Relaxed structures: CsEuSi4

In CsEuSi4, one Si atom in 16 (8-fold site) was replaced by Al, In or Sn. All runs used one cell of 24 atoms, in which the atoms and the lattice relaxed.

CsEuSi4 (Pmmm), spin-polarized, relaxed in PBEsol:
{"group": "Pmmm", "cell": {"a": 3.886, "b": 4.285, "c": 9.511}, "sites": [["Cs", "1d", 0.5, 0, 0.5], ["Eu", "1a", 0, 0, 0], ["Si", "2r", 0, 0.5, 0.2553], ["Si", "2t", 0.5, 0.5, 0.1224]]}

Al substituting for Si (8-fold site) in CsEuSi4 (Pmmm), 1 in 16, spin-polarized, relaxed in PBEsol:
{"group": "Fmm2", "cell": {"a": 8.512, "b": 15.656, "c": 19.156}, "sites": [["Al", "4a", 0, 0, 0.8843], ["Cs", "16e", 0.2453, 0.1272, 0.5025], ["Eu", "8b", 0.25, 0.25, 0.2496], ["Eu", "8d", 0.2499, 0, 0.2482], ["Si", "4a", 0, 0, 0.1218], ["Si", "4a", 0, 0, 0.3761], ["Si", "4a", 0, 0, 0.6233], ["Si", "8c", 0, 0.1245, 0.3099], ["Si", "8c", 0, 0.1245, 0.1882], ["Si", "8c", 0, 0.1259, 0.6883], ["Si", "8c", 0, 0.1266, 0.8101], ["Si", "8c", 0, 0.2489, 0.3755], ["Si", "8c", 0, 0.2492, 0.1224]]}

In substituting for Si (8-fold site) in CsEuSi4 (Pmmm), 1 in 16, spin-polarized, relaxed in PBEsol:
{"group": "Fmm2", "cell": {"a": 8.491, "b": 15.715, "c": 19.373}, "sites": [["Cs", "16e", 0.2415, 0.1284, 0.9958], ["Eu", "8b", 0.25, 0.25, 0.2516], ["Eu", "8d", 0.2491, 0, 0.752], ["In", "4a", 0, 0, 0.6073], ["Si", "4a", 0, 0, 0.1254], ["Si", "4a", 0, 0, 0.3775], ["Si", "4a", 0, 0, 0.8762], ["Si", "8c", 0, 0.124, 0.3114], ["Si", "8c", 0, 0.124, 0.191], ["Si", "8c", 0, 0.1267, 0.8126], ["Si", "8c", 0, 0.129, 0.6926], ["Si", "8c", 0, 0.248, 0.3775], ["Si", "8c", 0, 0.2485, 0.1265]]}

Sn substituting for Si (8-fold site) in CsEuSi4 (Pmmm), 1 in 16, spin-polarized, relaxed in PBEsol:
{"group": "Fmm2", "cell": {"a": 8.567, "b": 15.672, "c": 19.259}, "sites": [["Cs", "16e", 0.2426, 0.1277, 0.5037], ["Eu", "8b", 0.25, 0.25, 0.2483], ["Eu", "8d", 0.2499, 0, 0.2481], ["Si", "4a", 0, 0, 0.1224], ["Si", "4a", 0, 0, 0.3759], ["Si", "4a", 0, 0, 0.6232], ["Si", "8c", 0, 0.124, 0.3096], ["Si", "8c", 0, 0.1242, 0.1886], ["Si", "8c", 0, 0.1257, 0.6875], ["Si", "8c", 0, 0.13, 0.8078], ["Si", "8c", 0, 0.248, 0.3752], ["Si", "8c", 0, 0.2488, 0.1228], ["Sn", "4a", 0, 0, 0.8879]]}
